Relaxed structures: Hf6VBi2

In Hf6VBi2, one Bi atom in 6 was replaced by P, Cd or Sn. All runs used one cell of 27 atoms, in which the atoms and the lattice relaxed.

Hf6VBi2 (P31m), relaxed in r2SCAN:
{"group": "P31m", "cell": {"a": 7.824, "c": 3.738}, "sites": [["Bi", "2b", "1/3", "2/3", 0.5], ["Hf", "3c", 0, 0.2396, 0.5001], ["Hf", "3c", 0, 0.6221, 0], ["V", "1a", 0, 0, 0.9999]]}

Hf6VBi2 (P31m), relaxed in PBEsol:
{"group": "P31m", "cell": {"a": 7.788, "c": 3.679}, "sites": [["Bi", "2b", "1/3", "2/3", 0.5], ["Hf", "3c", 0, 0.2407, 0.5001], ["Hf", "3c", 0, 0.6226, 0], ["V", "1a", 0, 0, 0.9999]]}

Hf6VBi2 (P31m), relaxed in HSE12s:
{"group": "P31m", "cell": {"a": 7.824, "c": 3.749}, "sites": [["Bi", "2b", "1/3", "2/3", 0.5], ["Hf", "3c", 0, 0.2384, 0.5001], ["Hf", "3c", 0, 0.6181, 0.9999], ["V", "1a", 0, 0, 0.9999]]}

Hf6VBi2 (P31m), relaxed in HSE06:
{"group": "P31m", "cell": {"a": 7.833, "c": 3.74}, "sites": [["Bi", "2b", "1/3", "2/3", 0.5], ["Hf", "3c", 0, 0.2395, 0.5001], ["Hf", "3c", 0, 0.6224, 0], ["V", "1a", 0, 0, 0.9999]]}

P substituting for Bi in Hf6VBi2 (P31m), 1 in 6, relaxed in r2SCAN:
{"group": "R3", "cell": {"a": 13.33, "c": 11.257}, "sites": [["Bi", "3a", 0, 0, 0.1636], ["Bi", "3a", 0, 0, 0.8364], ["Bi", "9b", 0.0018, 0.6672, 0.8334], ["Hf", "9b", 0.0684, 0.8793, 0.3457], ["Hf", "9b", 0.0693, 0.8786, 0.6575], ["Hf", "9b", 0.0798, 0.872, 0.9987], ["Hf", "9b", 0.1572, 0.4104, 0.4999], ["Hf", "9b", 0.158, 0.4113, 0.8285], ["Hf", "9b", 0.1663, 0.423, 0.1698], ["P", "3a", 0, 0, 0.5013], ["V", "9b", 0.0067, 0.3381, 0.9994]]}

P substituting for Bi in Hf6VBi2 (P31m), 1 in 6, relaxed in PBEsol:
{"group": "R3", "cell": {"a": 13.277, "c": 11.064}, "sites": [["Bi", "3a", 0, 0, 0.1632], ["Bi", "3a", 0, 0, 0.8372], ["Bi", "9b", 0.002, 0.6675, 0.8335], ["Hf", "9b", 0.069, 0.8795, 0.3449], ["Hf", "9b", 0.0699, 0.8796, 0.6572], ["Hf", "9b", 0.0809, 0.8726, 0.9992], ["Hf", "9b", 0.1586, 0.4109, 0.5004], ["Hf", "9b", 0.1588, 0.4121, 0.8294], ["Hf", "9b", 0.1673, 0.4233, 0.1686], ["P", "3a", 0, 0, 0.5009], ["V", "9b", 0.0049, 0.3374, 0.9995]]}

P substituting for Bi in Hf6VBi2 (P31m), 1 in 6, relaxed in HSE06:
{"group": "R3", "cell": {"a": 13.312, "c": 11.343}, "sites": [["Bi", "3a", 0, 0, 0.5029], ["Bi", "3a", 0, 0, 0.8293], ["Bi", "9b", 0.0008, 0.6686, 0.8332], ["Hf", "9b", 0.0662, 0.8796, 0.0146], ["Hf", "9b", 0.0666, 0.8762, 0.3252], ["Hf", "9b", 0.0793, 0.8709, 0.6633], ["Hf", "9b", 0.155, 0.4094, 0.1663], ["Hf", "9b", 0.1579, 0.4102, 0.4917], ["Hf", "9b", 0.1651, 0.424, 0.8393], ["P", "3a", 0, 0, 0.1698], ["V", "9b", 0.0125, 0.3408, 0.6657]]}

Cd substituting for Bi in Hf6VBi2 (P31m), 1 in 6, relaxed in r2SCAN:
{"group": "R3", "cell": {"a": 13.623, "c": 11.025}, "sites": [["Bi", "3a", 0, 0, 0.4915], ["Bi", "3a", 0, 0, 0.8428], ["Bi", "9b", 0.0022, 0.6684, 0.5], ["Cd", "3a", 0, 0, 0.1659], ["Hf", "9b", 0.0809, 0.8755, 0.6669], ["Hf", "9b", 0.0827, 0.8722, 0.3295], ["Hf", "9b", 0.0845, 0.8728, 0.0035], ["Hf", "9b", 0.1602, 0.4142, 0.4998], ["Hf", "9b", 0.1608, 0.4152, 0.1661], ["Hf", "9b", 0.163, 0.4171, 0.8341], ["V", "9b", 0.0001, 0.3328, 0.6667]]}

Cd substituting for Bi in Hf6VBi2 (P31m), 1 in 6, relaxed in PBEsol:
{"group": "R3", "cell": {"a": 13.559, "c": 10.848}, "sites": [["Bi", "3a", 0, 0, 0.176], ["Bi", "3a", 0, 0, 0.825], ["Bi", "9b", 0.0021, 0.6682, 0.8333], ["Cd", "3a", 0, 0, 0.4992], ["Hf", "9b", 0.0815, 0.8757, 0.0002], ["Hf", "9b", 0.0831, 0.8724, 0.6631], ["Hf", "9b", 0.0851, 0.8731, 0.3365], ["Hf", "9b", 0.161, 0.4145, 0.8329], ["Hf", "9b", 0.1616, 0.4154, 0.4997], ["Hf", "9b", 0.1641, 0.4178, 0.1674], ["V", "9b", 0.0001, 0.3338, 0.6667]]}

Cd substituting for Bi in Hf6VBi2 (P31m), 1 in 6, relaxed in HSE06:
{"group": "R3", "cell": {"a": 13.667, "c": 11.016}, "sites": [["Bi", "3a", 0, 0, 0.1782], ["Bi", "3a", 0, 0, 0.823], ["Bi", "9b", 0.0025, 0.6689, 0.8333], ["Cd", "3a", 0, 0, 0.4988], ["Hf", "9b", 0.0811, 0.8761, 0.0006], ["Hf", "9b", 0.0844, 0.8717, 0.6624], ["Hf", "9b", 0.0863, 0.8725, 0.337], ["Hf", "9b", 0.16, 0.4144, 0.8338], ["Hf", "9b", 0.1613, 0.4162, 0.4987], ["Hf", "9b", 0.1624, 0.4158, 0.1675], ["V", "9b", 0.0012, 0.3339, 0.6667]]}

Sn substituting for Bi in Hf6VBi2 (P31m), 1 in 6, relaxed in r2SCAN:
{"group": "R3", "cell": {"a": 13.484, "c": 11.279}, "sites": [["Bi", "3a", 0, 0, 0.1671], ["Bi", "3a", 0, 0, 0.833], ["Bi", "9b", 0.0006, 0.6668, 0.8333], ["Hf", "9b", 0.0789, 0.8751, 0.6645], ["Hf", "9b", 0.0791, 0.8751, 0.3358], ["Hf", "9b", 0.081, 0.8742, 0.9998], ["Hf", "9b", 0.1589, 0.4123, 0.5003], ["Hf", "9b", 0.1589, 0.4125, 0.8323], ["Hf", "9b", 0.1611, 0.4162, 0.1674], ["Sn", "3a", 0, 0, 0.5001], ["V", "9b", 0.0011, 0.334, 0.9999]]}

Sn substituting for Bi in Hf6VBi2 (P31m), 1 in 6, relaxed in PBEsol:
{"group": "R3", "cell": {"a": 13.433, "c": 11.077}, "sites": [["Bi", "3a", 0, 0, 0.1673], ["Bi", "3a", 0, 0, 0.8328], ["Bi", "9b", 0.0006, 0.6668, 0.8333], ["Hf", "9b", 0.0797, 0.8752, 0.6647], ["Hf", "9b", 0.08, 0.8752, 0.3356], ["Hf", "9b", 0.0816, 0.8745, 0.9998], ["Hf", "9b", 0.1599, 0.4131, 0.8323], ["Hf", "9b", 0.1599, 0.4129, 0.5004], ["Hf", "9b", 0.1622, 0.4167, 0.1672], ["Sn", "3a", 0, 0, 0.5], ["V", "9b", 0.0009, 0.3341, 0.9999]]}

Sn substituting for Bi in Hf6VBi2 (P31m), 1 in 6, relaxed in HSE12s:
{"group": "R3", "cell": {"a": 13.488, "c": 11.321}, "sites": [["Bi", "3a", 0, 0, 0.167], ["Bi", "3a", 0, 0, 0.8326], ["Bi", "9b", 0.0002, 0.6675, 0.1667], ["Hf", "9b", 0.0769, 0.8734, 0.6643], ["Hf", "9b", 0.077, 0.8741, 0.3361], ["Hf", "9b", 0.0794, 0.8736, 0.9997], ["Hf", "9b", 0.1582, 0.4118, 0.4998], ["Hf", "9b", 0.1587, 0.4124, 0.8323], ["Hf", "9b", 0.16, 0.4159, 0.1678], ["Sn", "3a", 0, 0, 0.5004], ["V", "9b", 0.0002, 0.3354, 0.6666]]}

Sn substituting for Bi in Hf6VBi2 (P31m), 1 in 6, relaxed in HSE06:
{"group": "R3", "cell": {"a": 13.491, "c": 11.307}, "sites": [["Bi", "3a", 0, 0, 0.167], ["Bi", "3a", 0, 0, 0.8329], ["Bi", "9b", 0.0003, 0.6674, 0.1667], ["Hf", "9b", 0.079, 0.8747, 0.6645], ["Hf", "9b", 0.0794, 0.8753, 0.3358], ["Hf", "9b", 0.0813, 0.8745, 0.9997], ["Hf", "9b", 0.1586, 0.4121, 0.4999], ["Hf", "9b", 0.1589, 0.4125, 0.8323], ["Hf", "9b", 0.1605, 0.4162, 0.1677], ["Sn", "3a", 0, 0, 0.5003], ["V", "9b", 0.0015, 0.3335, 0.9999]]}
